Relaxed structures: Zn8S5Se3

One point defect at a time was put into Zn8S5Se3: Se-on-S antisite (site 3 of 3); Se vacancy (site 2 of 2). The perfect cell has 32 atoms. Its lattice was held, and the atoms relaxed.

Zn8S5Se3 (Pmm2), relaxed in HSE06 (our DFT code):
{"group": "Pmm2", "cell": {"a": 3.908, "b": 15.663, "c": 5.519}, "sites": [["S", "1a", 0, 0, 0.752], ["S", "2g", 0, 0.2417, 0.7498], ["S", "2h", 0.5, 0.1206, 0.251], ["Se", "1b", 0, 0.5, 0.7498], ["Se", "2h", 0.5, 0.368, 0.2497], ["Zn", "1c", 0.5, 0, 0.507], ["Zn", "1d", 0.5, 0.5, 0.4869], ["Zn", "2g", 0, 0.1213, 0.0072], ["Zn", "2g", 0, 0.3666, 0.9858], ["Zn", "2h", 0.5, 0.2403, 0.5087]]}

Zn8S5Se3 (Pmm2), relaxed in PBEsol (our DFT code):
{"group": "Pmm2", "cell": {"a": 3.86, "b": 15.471, "c": 5.45}, "sites": [["S", "1a", 0, 0, 0.7518], ["S", "2g", 0, 0.2414, 0.7497], ["S", "2h", 0.5, 0.1204, 0.2507], ["Se", "1b", 0, 0.5, 0.7503], ["Se", "2h", 0.5, 0.3677, 0.25], ["Zn", "1c", 0.5, 0, 0.5073], ["Zn", "1d", 0.5, 0.5, 0.4863], ["Zn", "2g", 0, 0.1211, 0.0075], ["Zn", "2g", 0, 0.3663, 0.985], ["Zn", "2h", 0.5, 0.2399, 0.5092]]}

Zn8S5Se3 (Pmm2), relaxed in r2SCAN+rVV10+SOC (our DFT code):
{"group": "Pmm2", "cell": {"a": 3.867, "b": 15.501, "c": 5.459}, "sites": [["S", "1a", 0, 0, 0.7519], ["S", "2g", 0, 0.2415, 0.7498], ["S", "2h", 0.5, 0.1205, 0.2508], ["Se", "1b", 0, 0.5, 0.75], ["Se", "2h", 0.5, 0.3678, 0.2499], ["Zn", "1c", 0.5, 0, 0.5074], ["Zn", "1d", 0.5, 0.5, 0.4861], ["Zn", "2g", 0, 0.1212, 0.0076], ["Zn", "2g", 0, 0.3665, 0.9851], ["Zn", "2h", 0.5, 0.2401, 0.5091]]}

Zn8S5Se3 (Pmm2), relaxed in PBEsol+D3(BJ) (SIESTA):
{"group": "Pmm2", "cell": {"a": 3.823, "b": 15.359, "c": 5.384}, "sites": [["S", "1a", 0, 0, 0.7518], ["S", "2g", 0, 0.2398, 0.7496], ["S", "2h", 0.5, 0.1196, 0.2504], ["Se", "1b", 0, 0.5, 0.7518], ["Se", "2h", 0.5, 0.3665, 0.2509], ["Zn", "1c", 0.5, 0, 0.5092], ["Zn", "1d", 0.5, 0.5, 0.4823], ["Zn", "2g", 0, 0.1204, 0.0094], ["Zn", "2g", 0, 0.3648, 0.9812], ["Zn", "2h", 0.5, 0.2381, 0.511]]}

A neutral Se-on-S antisite (site 3 of 3) in Zn8S5Se3 (Pmm2), 32-atom cell, relaxed in HSE06 (our DFT code):
{"group": "Amm2", "cell": {"a": 15.663, "b": 7.817, "c": 11.038}, "sites": [["S", "2a", 0, 0, 0.124], ["S", "4c", 0.2423, 0, 0.1251], ["S", "4c", 0.2445, 0, 0.6252], ["S", "8f", 0.1224, 0.2497, 0.8747], ["Se", "2a", 0, 0, 0.6241], ["Se", "2b", 0.5, 0, 0.1249], ["Se", "2b", 0.5, 0, 0.6254], ["Se", "8f", 0.3685, 0.2499, 0.875], ["Zn", "4c", 0.1218, 0, 0.9971], ["Zn", "4c", 0.1267, 0, 0.4938], ["Zn", "4c", 0.367, 0, 0.0067], ["Zn", "4c", 0.3682, 0, 0.5063], ["Zn", "4d", 0, 0.2424, 0.2514], ["Zn", "4e", 0.5, 0.2499, 0.2562], ["Zn", "8f", 0.2412, 0.2497, 0.7449]]}

A neutral Se-on-S antisite (site 3 of 3) in Zn8S5Se3 (Pmm2), 32-atom cell, relaxed in PBEsol (our DFT code):
{"group": "Amm2", "cell": {"a": 15.471, "b": 7.719, "c": 10.899}, "sites": [["S", "2a", 0, 0, 0.1239], ["S", "4c", 0.2419, 0, 0.1251], ["S", "4c", 0.2443, 0, 0.6253], ["S", "8f", 0.1223, 0.2497, 0.8748], ["Se", "2a", 0, 0, 0.6242], ["Se", "2b", 0.5, 0, 0.1246], ["Se", "2b", 0.5, 0, 0.6251], ["Se", "8f", 0.3682, 0.2499, 0.8748], ["Zn", "4c", 0.1216, 0, 0.9969], ["Zn", "4c", 0.1269, 0, 0.4936], ["Zn", "4c", 0.3666, 0, 0.0071], ["Zn", "4c", 0.3678, 0, 0.5066], ["Zn", "4d", 0, 0.242, 0.2515], ["Zn", "4e", 0.5, 0.2499, 0.2565], ["Zn", "8f", 0.2408, 0.2497, 0.7446]]}

A neutral Se-on-S antisite (site 3 of 3) in Zn8S5Se3 (Pmm2), 32-atom cell, relaxed in r2SCAN (our DFT code):
{"group": "Amm2", "cell": {"a": 15.563, "b": 7.767, "c": 10.965}, "sites": [["S", "2a", 0, 0, 0.124], ["S", "4c", 0.2421, 0, 0.1251], ["S", "4c", 0.2444, 0, 0.6252], ["S", "8f", 0.1223, 0.2497, 0.8747], ["Se", "2a", 0, 0, 0.6242], ["Se", "2b", 0.5, 0, 0.1248], ["Se", "2b", 0.5, 0, 0.6253], ["Se", "8f", 0.3683, 0.2499, 0.8749], ["Zn", "4c", 0.1217, 0, 0.997], ["Zn", "4c", 0.1268, 0, 0.4937], ["Zn", "4c", 0.3668, 0, 0.0069], ["Zn", "4c", 0.368, 0, 0.5064], ["Zn", "4d", 0, 0.2422, 0.2515], ["Zn", "4e", 0.5, 0.2499, 0.2563], ["Zn", "8f", 0.2411, 0.2497, 0.7448]]}

A neutral Se-on-S antisite (site 3 of 3) in Zn8S5Se3 (Pmm2), 32-atom cell, relaxed in r2SCAN+rVV10+SOC (our DFT code):
{"group": "Amm2", "cell": {"a": 15.501, "b": 7.735, "c": 10.919}, "sites": [["S", "2a", 0, 0, 0.1239], ["S", "4c", 0.242, 0, 0.1251], ["S", "4c", 0.2444, 0, 0.6252], ["S", "8f", 0.1223, 0.2497, 0.8748], ["Se", "2a", 0, 0, 0.6242], ["Se", "2b", 0.5, 0, 0.1248], ["Se", "2b", 0.5, 0, 0.6253], ["Se", "8f", 0.3683, 0.2499, 0.8749], ["Zn", "4c", 0.1217, 0, 0.9968], ["Zn", "4c", 0.1268, 0, 0.4936], ["Zn", "4c", 0.3668, 0, 0.0071], ["Zn", "4c", 0.3681, 0, 0.5065], ["Zn", "4d", 0, 0.2422, 0.2514], ["Zn", "4e", 0.5, 0.2499, 0.2566], ["Zn", "8f", 0.241, 0.2497, 0.7447]]}

A neutral Se-on-S antisite (site 3 of 3) in Zn8S5Se3 (Pmm2), 32-atom cell, relaxed in PBEsol+D3(BJ) (SIESTA):
{"group": "Amm2", "cell": {"a": 15.359, "b": 7.645, "c": 10.767}, "sites": [["S", "2a", 0, 0, 0.1231], ["S", "4c", 0.2404, 0, 0.1252], ["S", "4c", 0.2434, 0, 0.6258], ["S", "8f", 0.1217, 0.2494, 0.875], ["Se", "2a", 0, 0, 0.6239], ["Se", "2b", 0.5, 0, 0.1238], ["Se", "2b", 0.5, 0, 0.6249], ["Se", "8f", 0.3669, 0.25, 0.8744], ["Zn", "4c", 0.121, 0, 0.9959], ["Zn", "4c", 0.1276, 0, 0.4921], ["Zn", "4c", 0.3651, 0, 0.0089], ["Zn", "4c", 0.3667, 0, 0.5084], ["Zn", "4d", 0, 0.2402, 0.2515], ["Zn", "4e", 0.5, 0.2496, 0.2586], ["Zn", "8f", 0.239, 0.2498, 0.7436]]}

A neutral Se vacancy (site 2 of 2) in Zn8S5Se3 (Pmm2), 32-atom cell, relaxed in HSE06 (our DFT code):
31
Lattice="-3.9083 0 -5.5189 3.9083 0 -5.5189 0 -15.663 0" pbc="T T T"
Zn -0.013 -13.744 -10.987
Zn -1.969 -0.012 -8.256
Zn 1.943 -0.012 -8.256
Zn -1.951 -11.838 -8.174
Zn 1.925 -11.838 -8.174
Zn -1.595 -7.571 -8.08
Zn 1.568 -7.571 -8.08
S -0.013 -3.888 -7
S -0.013 -0.011 -6.89
S -0.013 -11.816 -6.775
Zn -0.013 -6.144 -6.042
Zn -0.013 -1.997 -5.551
Zn 3.895 -1.923 -5.529
Zn -0.013 -13.804 -5.439
Zn -0.013 -10.169 -5.131
Se -1.884 -5.83 -4.266
Se 1.857 -5.83 -4.266
S -1.961 -1.887 -4.181
S 1.934 -1.887 -4.181
S -1.978 -13.724 -4.092
S 1.952 -13.724 -4.092
Se -2.069 -9.745 -3.981
Se 2.043 -9.745 -3.981
Zn -1.948 -3.815 -2.815
Zn 1.922 -3.815 -2.815
Se -0.013 -7.786 -1.452
S -0.013 -15.637 -1.374
S -0.013 -3.799 -1.436
S -0.013 -11.821 -1.34
Zn -0.013 -9.817 -0.093
Zn -0.013 -5.745 -0.069

A neutral Se vacancy (site 2 of 2) in Zn8S5Se3 (Pmm2), 32-atom cell, relaxed in PBEsol (our DFT code):
31
Lattice="-3.8597 0 -5.4497 3.8597 0 -5.4497 0 -15.4712 0" pbc="T T T"
Zn -0.013 -13.574 -10.85
Zn 1.919 -0.011 -8.153
Zn -1.926 -11.687 -8.072
Zn 1.9 -11.687 -8.072
Zn -1.524 -7.465 -7.951
Zn 1.498 -7.465 -7.951
S -0.013 -3.86 -6.916
S -0.013 -0.015 -6.803
S -0.013 -11.663 -6.684
Zn -0.013 -6.102 -5.998
Zn -0.013 -1.982 -5.485
Zn 3.847 -1.901 -5.462
Zn -0.013 -13.631 -5.369
Zn -0.013 -10.037 -5.048
Se -1.851 -5.773 -4.219
Se 1.825 -5.773 -4.219
S -1.936 -1.867 -4.131
S 1.911 -1.867 -4.131
S -1.955 -13.554 -4.039
S 1.929 -13.554 -4.039
Se -2.057 -9.604 -3.917
Se 2.031 -9.604 -3.917
Zn -1.921 -3.774 -2.786
Zn 1.895 -3.774 -2.786
Zn 1.915 -0.011 -2.703
Se -0.013 -7.687 -1.457
S -0.013 -15.446 -1.358
S -0.013 -3.755 -1.421
S -0.013 -11.675 -1.322
Zn -0.013 -9.689 -0.101
Zn -0.013 -5.678 -0.074

A neutral Se vacancy (site 2 of 2) in Zn8S5Se3 (Pmm2), 32-atom cell, relaxed in r2SCAN (our DFT code):
31
Lattice="-3.8834 0 -5.4824 3.8834 0 -5.4824 0 -15.5627 0" pbc="T T T"
Zn -0.013 -13.654 -10.915
Zn 1.931 -0.012 -8.202
Zn -1.938 -11.758 -8.119
Zn 1.912 -11.758 -8.119
Zn -1.554 -7.51 -8.008
Zn 1.528 -7.51 -8.008
S -0.013 -3.874 -6.958
S -0.013 -0.013 -6.845
S -0.013 -11.735 -6.725
Zn -0.013 -6.136 -6.035
Zn -0.013 -1.992 -5.518
Zn 3.87 -1.911 -5.494
Zn -0.013 -13.715 -5.402
Zn -0.013 -10.108 -5.08
Se -1.867 -5.8 -4.243
Se 1.841 -5.8 -4.243
S -1.948 -1.876 -4.156
S 1.922 -1.876 -4.156
S -1.966 -13.634 -4.064
S 1.94 -13.634 -4.064
Se -2.06 -9.672 -3.948
Se 2.034 -9.672 -3.948
Zn -1.933 -3.794 -2.802
Zn 1.907 -3.794 -2.802
Zn 1.926 -0.012 -2.719
S -0.013 -15.536 -1.366
Se -0.013 -7.732 -1.449
S -0.013 -3.774 -1.429
S -0.013 -11.743 -1.329
Zn -0.013 -9.748 -0.095
Zn -0.013 -5.707 -0.07

A neutral Se vacancy (site 2 of 2) in Zn8S5Se3 (Pmm2), 32-atom cell, relaxed in r2SCAN+rVV10+SOC (our DFT code):
31
Lattice="-3.8674 0 -5.4593 3.8674 0 -5.4593 0 -15.5005 0" pbc="T T T"
Zn -0.013 -13.597 -10.871
Zn 1.923 -0.011 -8.168
Zn -1.93 -11.706 -8.09
Zn 1.904 -11.706 -8.09
Zn -1.525 -7.489 -7.961
Zn 1.499 -7.489 -7.961
S -0.013 -3.874 -6.921
S -0.013 -0.014 -6.814
S -0.013 -11.676 -6.699
Zn -0.013 -6.131 -5.991
Zn -0.013 -1.991 -5.495
Zn 3.854 -1.903 -5.47
Zn -0.013 -13.654 -5.382
Zn -0.013 -10.032 -5.077
Se -1.86 -5.787 -4.219
Se 1.835 -5.787 -4.219
S -1.94 -1.871 -4.137
S 1.914 -1.871 -4.137
S -1.958 -13.577 -4.048
S 1.932 -13.577 -4.048
Se -2.054 -9.623 -3.934
Se 2.028 -9.623 -3.934
Zn -1.927 -3.784 -2.788
Zn 1.901 -3.784 -2.788
Zn 1.919 -0.011 -2.708
Se -0.013 -7.7 -1.456
S -0.013 -15.474 -1.361
S -0.013 -3.76 -1.422
S -0.013 -11.694 -1.327
Zn -0.013 -9.704 -0.102
Zn -0.013 -5.688 -0.073

A neutral Se vacancy (site 2 of 2) in Zn8S5Se3 (Pmm2), 32-atom cell, relaxed in PBEsol+D3(BJ) (SIESTA):
31
Lattice="-3.8227 0 -5.3835 3.8227 0 -5.3835 0 -15.3588 0" pbc="T T T"
Zn -0.013 -13.474 -10.732
Zn 1.897 -0.006 -8.066
Zn -1.906 -11.582 -8.001
Zn 1.881 -11.582 -8.001
Zn -1.4 -7.437 -7.749
Zn 1.374 -7.437 -7.749
S -0.013 -3.913 -6.803
S -0.013 -0.02 -6.717
S -0.013 -11.51 -6.614
Zn -0.013 -6.144 -5.839
Zn -0.013 -2.008 -5.425
Zn -0.013 -13.494 -5.333
Zn -0.013 -9.795 -5.067
Se -1.848 -5.787 -4.133
Se 1.822 -5.787 -4.133
S -1.92 -1.865 -4.081
S 1.895 -1.865 -4.081
S -1.935 -13.442 -4.005
S 1.909 -13.442 -4.005
Se -2.049 -9.478 -3.868
Se 2.023 -9.478 -3.868
Zn -1.913 -3.764 -2.749
Zn 1.887 -3.764 -2.749
Zn 1.9 -0.006 -2.682
Se -0.013 -7.635 -1.497
S -0.013 -15.335 -1.351
S -0.013 -3.736 -1.407
S -0.013 -11.591 -1.328
Zn -0.013 -9.62 -0.136
Zn -0.013 -5.649 -0.097
Zn -0.013 -1.891 -0.019
